Relaxed structures: Mg2SnCdSe4

In Mg2SnCdSe4, every Se atom was replaced by S or Te. Each began in the structure of Mg2SnCdSe4, and the atoms and the lattice relaxed within its symmetry.

Mg2SnCdSe4 (C2/m), relaxed in PBEsol (VASP):
{"group": "C2/m", "cell": {"a": 13.299, "b": 3.989, "c": 6.865, "beta": 99.86}, "sites": [["Cd", "2c", 0, 0, 0.5], ["Mg", "4i", 0.2457, 0, 0.2497], ["Se", "4i", 0.1317, 0.5, 0.3884], ["Se", "4i", 0.1372, 0, 0.8693], ["Sn", "2b", 0, 0.5, 0]]}

Mg2SnCdSe4 (C2/m), relaxed in LDA (SIESTA):
{"group": "C2/m", "cell": {"a": 13.227, "b": 3.974, "c": 6.837, "beta": 99.83}, "sites": [["Cd", "2c", 0, 0, 0.5], ["Mg", "4i", 0.2446, 0, 0.2494], ["Se", "4i", 0.1309, 0.5, 0.3903], ["Se", "4i", 0.1375, 0, 0.8675], ["Sn", "2b", 0, 0.5, 0]]}

Mg2SnCdS4 (C2/m), relaxed in LDA (SIESTA):
{"group": "C2/m", "cell": {"a": 12.68, "b": 3.792, "c": 6.538, "beta": 99.83}, "sites": [["Cd", "2c", 0, 0, 0.5], ["Mg", "4i", 0.246, 0, 0.2509], ["S", "4i", 0.1323, 0.5, 0.3903], ["S", "4i", 0.1393, 0, 0.8685], ["Sn", "2b", 0, 0.5, 0]]}

Mg2SnCdTe4 (C2/m), relaxed in r2SCAN (VASP):
{"group": "C2/m", "cell": {"a": 14.361, "b": 4.319, "c": 7.424, "beta": 99.99}, "sites": [["Cd", "2c", 0, 0, 0.5], ["Mg", "4i", 0.2455, 0, 0.2495], ["Sn", "2b", 0, 0.5, 0], ["Te", "4i", 0.1305, 0.5, 0.3847], ["Te", "4i", 0.1339, 0, 0.8704]]}

Mg2SnCdTe4 (C2/m), relaxed in LDA (SIESTA):
{"group": "C2/m", "cell": {"a": 14.128, "b": 4.257, "c": 7.315, "beta": 99.93}, "sites": [["Cd", "2c", 0, 0, 0.5], ["Mg", "4i", 0.2432, 0, 0.248], ["Sn", "2b", 0, 0.5, 0], ["Te", "4i", 0.1289, 0.5, 0.3867], ["Te", "4i", 0.1331, 0, 0.8676]]}

Mg2SnCdS4 (C2/m), held on the lattice of Mg2SnCdSe4, relaxed in PBEsol (VASP):
{"group": "C2/m", "cell": {"a": 13.299, "b": 3.989, "c": 6.865, "beta": 99.86}, "sites": [["Cd", "2c", 0, 0, 0.5], ["Mg", "4i", 0.2487, 0.5, 0.7475], ["S", "4i", 0.131, 0.5, 0.39], ["S", "4i", 0.1383, 0, 0.8718], ["Sn", "2b", 0, 0.5, 0]]}

Mg2SnCdS4 (C2/m), held on the lattice of Mg2SnCdSe4, relaxed in LDA (SIESTA):
{"group": "C2/m", "cell": {"a": 13.227, "b": 3.974, "c": 6.837, "beta": 99.83}, "sites": [["Cd", "2c", 0, 0, 0.5], ["Mg", "4i", 0.2495, 0.5, 0.7478], ["S", "4i", 0.13, 0.5, 0.3916], ["S", "4i", 0.1384, 0, 0.8705], ["Sn", "2b", 0, 0.5, 0]]}
